Relaxed structures: Re5Ga

Biaxial strain was applied to Re5Ga in the (100) plane. Positive strain is tensile. The atoms and the rest of the lattice relaxed, so that the only stress is the imposed one.

Re5Ga (Cmmm), relaxed in r2SCAN (our DFT code):
{"group": "Cmmm", "cell": {"a": 3.982, "b": 11.037, "c": 4.005}, "sites": [["Ga", "2c", 0, 0.5, 0.5], ["Re", "2a", 0, 0, 0], ["Re", "4i", 0, 0.3344, 0], ["Re", "4j", 0, 0.1727, 0.5]]}

Re5Ga (Cmmm), relaxed in rev-vdW-DF2 (VASP):
{"group": "Cmmm", "cell": {"a": 3.972, "b": 11.217, "c": 3.983}, "sites": [["Ga", "2c", 0, 0.5, 0.5], ["Re", "2a", 0, 0, 0], ["Re", "4i", 0, 0.3336, 0], ["Re", "4j", 0, 0.1727, 0.5]]}

Re5Ga (Cmmm), relaxed in HSE06 (our DFT code):
{"group": "Cmmm", "cell": {"a": 4.054, "b": 10.557, "c": 4.074}, "sites": [["Ga", "2c", 0, 0.5, 0.5], ["Re", "2a", 0, 0, 0], ["Re", "4i", 0, 0.336, 0], ["Re", "4j", 0, 0.1724, 0.5]]}

Re5Ga (Cmmm), -3% biaxial strain in the (100) plane, relaxed in r2SCAN (our DFT code):
{"group": "Cmmm", "cell": {"a": 4.12, "b": 10.701, "c": 3.886}, "sites": [["Ga", "2c", 0, 0.5, 0.5], ["Re", "2a", 0, 0, 0], ["Re", "4i", 0, 0.3353, 0], ["Re", "4j", 0, 0.1716, 0.5]]}

Re5Ga (Cmmm), -3% biaxial strain in the (100) plane, relaxed in PBEsol (our DFT code):
{"group": "Cmmm", "cell": {"a": 4.079, "b": 10.818, "c": 3.84}, "sites": [["Ga", "2c", 0, 0.5, 0.5], ["Re", "2a", 0, 0, 0], ["Re", "4i", 0, 0.3345, 0], ["Re", "4j", 0, 0.1712, 0.5]]}

Re5Ga (Cmmm), -1.5% biaxial strain in the (100) plane, relaxed in r2SCAN (our DFT code):
{"group": "Cmmm", "cell": {"a": 4.049, "b": 10.867, "c": 3.946}, "sites": [["Ga", "2c", 0, 0.5, 0.5], ["Re", "2a", 0, 0, 0], ["Re", "4i", 0, 0.3348, 0], ["Re", "4j", 0, 0.172, 0.5]]}

Re5Ga (Cmmm), -1.5% biaxial strain in the (100) plane, relaxed in PBEsol (our DFT code):
{"group": "Cmmm", "cell": {"a": 4.012, "b": 10.985, "c": 3.899}, "sites": [["Ga", "2c", 0, 0.5, 0.5], ["Re", "2a", 0, 0, 0], ["Re", "4i", 0, 0.3338, 0], ["Re", "4j", 0, 0.1717, 0.5]]}

Re5Ga (Cmmm), +1.5% biaxial strain in the (100) plane, relaxed in r2SCAN (our DFT code):
{"group": "Cmmm", "cell": {"a": 3.916, "b": 11.198, "c": 4.066}, "sites": [["Ga", "2c", 0, 0.5, 0.5], ["Re", "2a", 0, 0, 0], ["Re", "4i", 0, 0.3343, 0], ["Re", "4j", 0, 0.1737, 0.5]]}

Re5Ga (Cmmm), +1.5% biaxial strain in the (100) plane, relaxed in PBEsol (our DFT code):
{"group": "Cmmm", "cell": {"a": 3.878, "b": 11.32, "c": 4.018}, "sites": [["Ga", "2c", 0, 0.5, 0.5], ["Re", "2a", 0, 0, 0], ["Re", "4i", 0, 0.3332, 0], ["Re", "4j", 0, 0.173, 0.5]]}

Re5Ga (Cmmm), +3% biaxial strain in the (100) plane, relaxed in r2SCAN (our DFT code):
{"group": "Cmmm", "cell": {"a": 3.846, "b": 11.363, "c": 4.126}, "sites": [["Ga", "2c", 0, 0.5, 0.5], ["Re", "2a", 0, 0, 0], ["Re", "4i", 0, 0.3342, 0], ["Re", "4j", 0, 0.1747, 0.5]]}

Re5Ga (Cmmm), +3% biaxial strain in the (100) plane, relaxed in PBEsol (our DFT code):
{"group": "Cmmm", "cell": {"a": 3.807, "b": 11.487, "c": 4.077}, "sites": [["Ga", "2c", 0, 0.5, 0.5], ["Re", "2a", 0, 0, 0], ["Re", "4i", 0, 0.3333, 0], ["Re", "4j", 0, 0.1739, 0.5]]}

Re5Ga (Cmmm), +3% biaxial strain in the (100) plane, relaxed in rev-vdW-DF2 (VASP):
{"group": "Cmmm", "cell": {"a": 3.829, "b": 11.553, "c": 4.103}, "sites": [["Ga", "2c", 0, 0.5, 0.5], ["Re", "2a", 0, 0, 0], ["Re", "4i", 0, 0.3337, 0], ["Re", "4j", 0, 0.1744, 0.5]]}

Re5Ga (Cmmm), +3% biaxial strain in the (100) plane, relaxed in HSE06 (our DFT code):
{"group": "Cmmm", "cell": {"a": 3.927, "b": 10.867, "c": 4.198}, "sites": [["Ga", "2c", 0, 0.5, 0.5], ["Re", "2a", 0, 0, 0], ["Re", "4i", 0, 0.3366, 0], ["Re", "4j", 0, 0.1757, 0.5]]}

Re5Ga (Cmmm), +3% biaxial strain in the (100) plane, other dimensions held, relaxed in r2SCAN (our DFT code):
{"group": "Cmmm", "cell": {"a": 3.982, "b": 11.363, "c": 4.126}, "sites": [["Ga", "2c", 0, 0.5, 0.5], ["Re", "2a", 0, 0, 0], ["Re", "4i", 0, 0.3345, 0], ["Re", "4j", 0, 0.1762, 0.5]]}

Re5Ga (Cmmm), +3% biaxial strain in the (100) plane, other dimensions held, relaxed in PBEsol (our DFT code):
{"group": "Cmmm", "cell": {"a": 3.947, "b": 11.487, "c": 4.077}, "sites": [["Ga", "2c", 0, 0.5, 0.5], ["Re", "2a", 0, 0, 0], ["Re", "4i", 0, 0.333, 0], ["Re", "4j", 0, 0.1752, 0.5]]}
